In6P2NAs3 (P31m)

This crystal was modelled from Ga2PAs (P3m1; itself made from GaAs by substitution) by replacing 33.3% of the P by N in an ordered pattern, then replacing Ga by In.

The geometry is from PBE (our DFT code, 420 eV cutoff) under symmetry constraints. Values from the machine-learned potential MACE-MPA-0 follow a separate relaxation.

Computing times, on virtual CPUs of a shared Intel Xeon (Granite Rapids) server
Method | k-points | One run
PBE (our DFT code) | 4×5×5 | 2.1 min on 1 CPU
r2SCAN (VASP) | 4×5×5 | not given
HSE06+D3(BJ) (VASP) | 2×3×3 | not given
MACE-MPA-0 | n/a | under 1 s on 1 CPU
One run is the wall time to compute the 12-atom cell from scratch, at fixed geometry with those k-points, plus any analysis of its bands, orbitals and charges, which differs between methods.

The formation energy's elemental references include orthorhombic P.

The crystal is trigonal (P31m). Its primitive cell in fractional coordinates:
a, b, c = 6.856, 7.225, 7.225 Å; α, β, γ = 120°, 90°, 90°
N 0.379 0.3333 0
P 0.3751 0.6667 0.6667
P 0.3751 0 0.3333
In 0.0564 0.3333 0
In 0.999 0.6667 0.6667
In 0.999 0 0.3333
In 0.4816 0.037 0.7037
In 0.4816 0.3333 0.2963
In 0.4816 0.6296 0
As 0.8719 0.0145 0.6812
As 0.8719 0.3333 0.3188
As 0.8719 0.6522 0

Method | Formation energy (eV/atom) | Volume per atom (Å³) | Bulk modulus (GPa) | Highest TO phonon at Γ (cm⁻¹)
PBE | −0.112 | 25.83 | 59 | 452
MACE-MPA-0 | −0.138 | 25.75 | 62 | 426

It has no band gap in PBE.

At 0 K, PBE finds no imaginary vibration at the zone centre.